FePtPdNi (Pmmm)

The starting structure is that of Ni3Fe (Pm-3m), with 1/3 of the Ni replaced by Pt and 1/3 of the Ni replaced by Pd in one ordered arrangement.

The geometry is from PBE (VASP, 450 eV cutoff) under symmetry constraints. Values from the machine-learned potential MACE-MPA-0 follow a separate relaxation.

Computing times, on virtual CPUs of a shared server
Method | k-points | One run
PBE (VASP) | 10×9×9 | 4.1 min on 1 CPU
MACE-MPA-0 | n/a | under 1 s on 1 CPU
One run is the wall time to compute the 4-atom cell from scratch, at fixed geometry with those k-points, plus any analysis of its bands, orbitals and charges, which differs between methods.

The density of states is a broadened average over interpolated bands, and can be 20% or more from the value at the Fermi level itself. The Fermi velocity is from interpolated bands, which at times puts it 10 to 20% too low. Bulk FePtPdNi was computed with parallel spins. At its relaxed geometry under PBE, the lower of two antiparallel starts ends about 15 meV per magnetic atom higher, and no other order was tried. The k-mesh alone can make changes of about 3% in the density of states, so its trend here is hardly resolved.

data_FePtPdNi
_symmetry_space_group_name_H-M 'Pmmm'
_symmetry_Int_Tables_number 47
_cell_length_a 3.673
_cell_length_b 3.843
_cell_length_c 3.868
_cell_angle_alpha 90
_cell_angle_beta 90
_cell_angle_gamma 90
loop_
_atom_site_label
_atom_site_fract_x
_atom_site_fract_y
_atom_site_fract_z
Fe1 0 0 0
Ni1 0 0.5 0.5
Pd1 0.5 0 0.5
Pt1 0.5 0.5 0

Property | PBE | MACE-MPA-0
Formation energy (eV/atom) | −0.143 | −0.143
Spin moment per atom (μB) | 1.17 | n/a
Volume per atom (Å³) | 13.65 | 13.70
Bulk modulus (GPa) | n/a | 193
Density of states at E_F (states/eV per atom) | 0.87 | n/a
Mean Fermi velocity (10⁵ m/s) | 3.0 | n/a

It has no band gap in PBE, and the states at the Fermi level are mainly Fe d and Ni d.

At 0 K, MACE-MPA-0 finds no imaginary vibration in a supercell of 32 atoms.